Relaxed structures: Co4CuAl5

In Co4CuAl5, a fraction x of the Cu atoms was replaced by Ir. Every composition used one cell of 20 atoms with 2 of these sites, and the atoms and the lattice relaxed.

Co4CuAl5 (C2/m), relaxed in r2SCAN (VASP):
{"group": "C2/m", "cell": {"a": 6.972, "b": 4.023, "c": 8.567, "beta": 105.75}, "sites": [["Al", "2a", 0, 0, 0], ["Al", "4i", 0.1016, 0.5, 0.8049], ["Al", "4i", 0.2015, 0, 0.6046], ["Co", "4i", 0.0984, 0, 0.295], ["Co", "4i", 0.1998, 0.5, 0.0991], ["Cu", "2d", 0, 0.5, 0.5]]}

Co4CuAl5 (C2/m), relaxed in PBEsol (VASP):
{"group": "C2/m", "cell": {"a": 6.976, "b": 4.025, "c": 8.569, "beta": 105.73}, "sites": [["Al", "2a", 0, 0, 0], ["Al", "4i", 0.1018, 0.5, 0.8053], ["Al", "4i", 0.2015, 0, 0.6046], ["Co", "4i", 0.0986, 0, 0.2957], ["Co", "4i", 0.1999, 0.5, 0.0994], ["Cu", "2d", 0, 0.5, 0.5]]}

Co8CuIrAl10 (P2/m), relaxed in PBEsol (VASP):
{"group": "P2/m", "cell": {"a": 6.977, "b": 4.048, "c": 8.597, "beta": 106.15}, "sites": [["Al", "1a", 0, 0, 0], ["Al", "1e", 0.5, 0.5, 0], ["Al", "2m", 0.1976, 0, 0.6048], ["Al", "2m", 0.3978, 0, 0.1921], ["Al", "2n", 0.1002, 0.5, 0.8043], ["Al", "2n", 0.2944, 0.5, 0.3907], ["Co", "2m", 0.1002, 0, 0.2953], ["Co", "2m", 0.2986, 0, 0.8983], ["Co", "2n", 0.1992, 0.5, 0.0963], ["Co", "2n", 0.3997, 0.5, 0.7019], ["Cu", "1f", 0, 0.5, 0.5], ["Ir", "1g", 0.5, 0, 0.5]]}

Co4IrAl5 (C2/m), relaxed in r2SCAN (VASP):
{"group": "C2/m", "cell": {"a": 7.016, "b": 4.049, "c": 8.602, "beta": 105.81}, "sites": [["Al", "2a", 0, 0, 0], ["Al", "4i", 0.1024, 0.5, 0.8071], ["Al", "4i", 0.2029, 0, 0.6087], ["Co", "4i", 0.0987, 0, 0.2962], ["Co", "4i", 0.1994, 0.5, 0.0984], ["Ir", "2d", 0, 0.5, 0.5]]}

Co4IrAl5 (C2/m), relaxed in PBEsol (VASP):
{"group": "C2/m", "cell": {"a": 7.015, "b": 4.05, "c": 8.602, "beta": 105.8}, "sites": [["Al", "2a", 0, 0, 0], ["Al", "4i", 0.1024, 0.5, 0.8071], ["Al", "4i", 0.203, 0, 0.6089], ["Co", "4i", 0.0989, 0, 0.2969], ["Co", "4i", 0.1994, 0.5, 0.0984], ["Ir", "2d", 0, 0.5, 0.5]]}
